Relaxed structures: Nb5Mo

In Nb5Mo, a fraction x of the Nb atoms was replaced by Ta. Every composition used one cell of 6 atoms with 5 of these sites, and the atoms and the lattice relaxed.

Nb5Mo (Cmmm), relaxed in r2SCAN (VASP):
{"group": "Cmmm", "cell": {"a": 3.271, "b": 13.647, "c": 4.712}, "sites": [["Mo", "2c", 0, 0.5, 0.5], ["Nb", "2a", 0, 0, 0], ["Nb", "4i", 0, 0.3324, 0], ["Nb", "4j", 0, 0.1609, 0.5]]}

Ta2Nb3Mo (Amm2), relaxed in r2SCAN (VASP):
{"group": "Amm2", "cell": {"a": 4.712, "b": 3.272, "c": 13.674}, "sites": [["Mo", "2b", 0.5, 0, 0.5009], ["Nb", "2a", 0, 0, 0.3338], ["Nb", "2a", 0, 0, 0.9984], ["Nb", "2b", 0.5, 0, 0.1605], ["Ta", "2a", 0, 0, 0.6685], ["Ta", "2b", 0.5, 0, 0.8379]]}

Ta2Nb3Mo (Amm2), relaxed in PBEsol (Quantum ESPRESSO):
{"group": "Amm2", "cell": {"a": 4.65, "b": 3.24, "c": 13.615}, "sites": [["Mo", "2b", 0.5, 0, 0.4991], ["Nb", "2a", 0, 0, 0.0014], ["Nb", "2a", 0, 0, 0.6661], ["Nb", "2b", 0.5, 0, 0.8388], ["Ta", "2a", 0, 0, 0.332], ["Ta", "2b", 0.5, 0, 0.1626]]}

Ta3Nb2Mo (Cmmm), relaxed in PBEsol (Quantum ESPRESSO):
{"group": "Cmmm", "cell": {"a": 3.242, "b": 13.665, "c": 4.632}, "sites": [["Mo", "2c", 0, 0.5, 0.5], ["Nb", "4i", 0, 0.3313, 0], ["Ta", "2a", 0, 0, 0], ["Ta", "4j", 0, 0.1612, 0.5]]}

Ta4NbMo (Amm2), relaxed in PBEsol (Quantum ESPRESSO):
{"group": "Amm2", "cell": {"a": 4.62, "b": 3.241, "c": 13.734}, "sites": [["Mo", "2b", 0.5, 0, 0.5006], ["Nb", "2a", 0, 0, 0.3324], ["Ta", "2a", 0, 0, 0.6686], ["Ta", "2a", 0, 0, 0.9996], ["Ta", "2b", 0.5, 0, 0.1612], ["Ta", "2b", 0.5, 0, 0.8377]]}
